Relaxed structures: Pd5Ag2

Films of Pd5Ag2 were cut with (001), (100) or (110) faces. Each has the bulk's composition, and bare surfaces. Indices refer to the conventional cell of the ordered crystal (C2/c). On the hexagonal axes of the simpler crystal in which Pd and Ag aren't told apart, (001) is of the type {11-23}, (100) is of the type {11-24} and (110) is of the type {31-42}. The in-plane lattice was held at the bulk's, and all atoms relaxed.

Pd5Ag2 (C2/c), relaxed in r2SCAN+rVV10:
{"group": "C2/c", "cell": {"a": 12.365, "b": 4.845, "c": 7.177, "beta": 92.37}, "sites": [["Ag", "8f", 0.0718, 0.337, 0.6065], ["Pd", "4e", 0, 0.158, 0.25], ["Pd", "8f", 0.1454, 0.1614, 0.9669], ["Pd", "8f", 0.2144, 0.3341, 0.319]]}

The (001) surface of Pd5Ag2 (C2/c), 10.7 Å film, relaxed in r2SCAN+rVV10:
21
Lattice="4.8451 0 0 -2.4226 6.1827 0 0 0 23.2414" pbc="T T F"
Pd 0.756 1.787 6.648
Ag -0.815 5.297 6.983
Pd 3.199 2.681 7.531
Pd 4.052 0.049 8.023
Pd 0.832 3.67 8.482
Ag 1.643 0.981 9.088
Pd -1.622 4.521 9.571
Pd -0.763 1.968 10.052
Ag 0.809 5.467 10.604
Pd 1.626 2.858 11.125
Pd 0.775 0.222 11.621
Pd -0.797 3.769 12.116
Ag 3.231 1.16 12.637
Pd 1.66 4.659 13.189
Pd 0.8 2.106 13.67
Ag -0.78 5.646 14.154
Pd 3.255 2.957 14.759
Pd 4.052 0.396 15.218
Pd 0.776 3.946 15.711
Ag 1.608 1.33 16.258
Pd -1.667 4.84 16.593

The (100) surface of Pd5Ag2 (C2/c), 12.3 Å film, relaxed in r2SCAN:
28
Lattice="4.8703 0 0 0 7.2158 0 0 0 24.4378" pbc="T T F"
Pd 0.862 1.183 6.607
Pd 4.009 4.791 6.607
Pd 3.268 0.072 7.313
Pd 1.602 3.68 7.313
Ag 4.02 2.605 8.163
Ag 0.85 6.213 8.163
Pd 1.67 1.561 9.144
Pd 3.2 5.169 9.144
Ag 4.094 0.474 9.989
Ag 0.776 4.082 9.989
Pd 3.222 3.04 10.916
Pd 1.648 6.648 10.916
Pd 0.805 1.934 11.794
Pd 4.065 5.542 11.794
Pd 3.24 0.904 12.644
Pd 1.63 4.512 12.644
Pd 4.083 3.405 13.521
Pd 0.787 7.013 13.521
Ag 1.659 2.364 14.449
Ag 3.211 5.972 14.449
Pd 4.105 1.277 15.294
Pd 0.765 4.885 15.294
Ag 1.585 0.233 16.275
Ag 3.286 3.841 16.275
Pd 0.833 2.765 17.125
Pd 4.038 6.373 17.125
Pd 3.297 1.655 17.831
Pd 1.573 5.263 17.831

The (100) surface of Pd5Ag2 (C2/c), 12.3 Å film, relaxed in PBEsol:
28
Lattice="4.8184 0 0 0 7.1498 0 0 0 24.4378" pbc="T T F"
Pd 0.853 1.177 6.655
Pd 3.965 4.752 6.655
Pd 3.231 0.079 7.353
Pd 1.588 3.654 7.353
Ag 3.979 2.585 8.202
Ag 0.84 6.16 8.202
Pd 1.649 1.548 9.167
Pd 3.169 5.123 9.167
Ag 4.048 0.471 10.009
Ag 0.771 4.046 10.009
Pd 3.189 3.01 10.931
Pd 1.629 6.585 10.931
Pd 0.8 1.918 11.794
Pd 4.018 5.493 11.794
Pd 3.209 0.893 12.644
Pd 1.609 4.468 12.644
Pd 4.039 3.377 13.507
Pd 0.78 6.951 13.507
Ag 1.639 2.34 14.429
Ag 3.18 5.915 14.429
Pd 4.058 1.263 15.27
Pd 0.76 4.838 15.27
Ag 1.57 0.226 16.236
Ag 3.249 3.801 16.236
Pd 0.822 2.733 17.085
Pd 3.997 6.308 17.085
Pd 3.262 1.634 17.783
Pd 1.556 5.209 17.783

The (100) surface of Pd5Ag2 (C2/c), 12.3 Å film, relaxed in r2SCAN+rVV10:
28
Lattice="4.8451 0 0 0 7.1765 0 0 0 24.4378" pbc="T T F"
Pd 0.852 1.176 6.621
Pd 3.994 4.765 6.621
Pd 3.246 0.074 7.331
Pd 1.599 3.663 7.331
Ag 4.003 2.593 8.186
Ag 0.842 6.181 8.186
Pd 1.66 1.553 9.154
Pd 3.185 5.141 9.154
Ag 4.071 0.472 10
Ag 0.774 4.06 10
Pd 3.206 3.023 10.921
Pd 1.639 6.611 10.921
Pd 0.801 1.924 11.795
Pd 4.044 5.513 11.795
Pd 3.224 0.898 12.643
Pd 1.621 4.486 12.643
Pd 4.061 3.387 13.516
Pd 0.784 6.976 13.516
Ag 1.649 2.35 14.438
Ag 3.196 5.938 14.438
Pd 4.082 1.269 15.283
Pd 0.763 4.857 15.283
Ag 1.58 0.229 16.252
Ag 3.265 3.817 16.252
Pd 0.824 2.748 17.107
Pd 4.022 6.336 17.107
Pd 3.274 1.646 17.817
Pd 1.571 5.234 17.817

The (110) surface of Pd5Ag2 (C2/c), 9.0 Å film, relaxed in r2SCAN:
28
Lattice="7.2158 -0.0006 0 -0.2573 6.671 0 0 0 21.5431" pbc="T T F"
Pd 5.68 1.984 6.641
Ag 6.241 4.707 6.661
Pd 3.611 3.561 7.22
Ag 4.036 6.358 7.227
Pd 1.542 5.214 7.797
Pd 2.173 1.323 7.986
Pd 6.914 0.229 8.362
Pd 0.091 2.959 8.547
Pd 4.732 1.833 9.096
Pd 5.155 4.643 9.188
Ag 2.579 3.482 9.749
Pd 3.039 6.298 9.881
Ag 0.45 5.147 10.359
Pd 1.15 1.235 10.566
Pd 5.809 0.121 10.977
Ag 6.251 2.88 11.184
Pd 3.663 1.73 11.662
Ag 4.122 4.545 11.794
Pd 1.547 3.384 12.355
Pd 1.97 6.194 12.447
Pd 6.61 5.068 12.996
Pd 0.045 1.127 13.181
Pd 4.786 0.033 13.557
Pd 5.159 2.813 13.746
Ag 2.666 1.669 14.316
Pd 3.091 4.466 14.323
Ag 0.461 3.321 14.882
Pd 1.021 6.044 14.902

The (110) surface of Pd5Ag2 (C2/c), 9.0 Å film, relaxed in PBEsol:
28
Lattice="7.1498 0 0 -0.2545 6.6119 0 0 0 21.5431" pbc="T T F"
Pd 5.632 1.958 6.68
Ag 6.184 4.657 6.707
Pd 3.579 3.521 7.258
Ag 4.004 6.293 7.267
Pd 1.531 5.169 7.824
Pd 2.161 1.302 8.014
Pd 6.848 0.227 8.389
Pd 0.095 2.923 8.57
Pd 4.69 1.816 9.113
Pd 5.11 4.597 9.211
Ag 2.556 3.453 9.758
Pd 3.012 6.241 9.896
Ag 0.447 5.099 10.36
Pd 1.137 1.224 10.565
Pd 5.758 0.121 10.978
Ag 6.194 2.858 11.183
Pd 3.628 1.716 11.648
Ag 4.085 4.504 11.785
Pd 1.531 3.359 12.332
Pd 1.951 6.141 12.43
Pd 6.546 5.034 12.973
Pd 0.048 1.118 13.154
Pd 4.734 0.043 13.529
Pd 5.11 2.788 13.719
Ag 2.637 1.664 14.276
Pd 3.062 4.435 14.285
Ag 0.457 3.299 14.836
Pd 1.009 5.998 14.863

The (110) surface of Pd5Ag2 (C2/c), 9.0 Å film, relaxed in r2SCAN+rVV10:
28
Lattice="7.1765 -0.0003 0 -0.2557 6.6354 0 0 0 21.5431" pbc="T T F"
Pd 5.659 1.966 6.651
Ag 6.206 4.683 6.67
Pd 3.59 3.537 7.229
Ag 4.011 6.324 7.239
Pd 1.532 5.183 7.807
Pd 2.157 1.317 7.988
Pd 6.874 0.223 8.378
Pd 0.089 2.945 8.558
Pd 4.707 1.821 9.102
Pd 5.126 4.617 9.194
Ag 2.568 3.462 9.754
Pd 3.021 6.263 9.883
Ag 0.45 5.117 10.363
Pd 1.144 1.23 10.563
Pd 5.777 0.12 10.98
Ag 6.215 2.867 11.18
Pd 3.645 1.721 11.66
Ag 4.097 4.522 11.789
Pd 1.539 3.367 12.349
Pd 1.959 6.163 12.441
Pd 6.576 5.04 12.985
Pd 0.047 1.126 13.165
Pd 4.764 0.032 13.555
Pd 5.133 2.802 13.736
Ag 2.654 1.661 14.304
Pd 3.075 4.448 14.314
Ag 0.459 3.301 14.873
Pd 1.006 6.018 14.892
